Trigonal Pb7S4Se3 from first principles

The starting structure is that of PbS (Fm-3m), with 3/7 of the S replaced by Se in one ordered arrangement.

How was it computed?
We optimised the atoms and lattice with plane-wave PBE in VASP, keeping the symmetry. For comparison we relaxed it with the machine-learned potential PET-OMat-S.

Computing times, on virtual CPUs of a shared server
Method | k-points | One run
PBE (VASP) | 7×7×7 | 3.2 min on 8 CPUs
PET-OMat-S | n/a | under 1 s on 1 CPU
One run is the wall time to compute the 14-atom cell from scratch, at fixed geometry with those k-points, plus any analysis of its bands, orbitals and charges, which differs between methods.

Spin-orbit coupling is left out of the properties listed below, though the crystal holds Pb. The formation energy's elemental references include the S8 molecule.

Where are the atoms?
The crystal is trigonal, R-3m (No. 166, hexagonal axes), with a = 4.311 Å, c = 73.933 Å. Its sites are S 6c (0, 0, 0.0726), 6c (0, 0, 0.2145); Se 6c (0, 0, 0.3581), 3b (0, 0, 1/2); Pb 6c (0, 0, 0.2837), 3a (0, 0, 0), 6c (0, 0, 0.4291), 6c (0, 0, 0.1418).

What is known of its stability?
At 0 K, PET-OMat-S finds no imaginary vibration in a supercell of 56 atoms.

What does the calculation predict?
Method | Band gap (eV) | Formation energy (eV/atom) | Volume per atom (Å³) | Bulk modulus (GPa)
PBE | 0.46 | −0.553 | 28.33 | n/a
PET-OMat-S | n/a | −0.555 | 28.30 | 48

In PBE the gap is direct; the valence edge is mainly Pb s, Se p and S p; the conduction edge is mainly Pb p.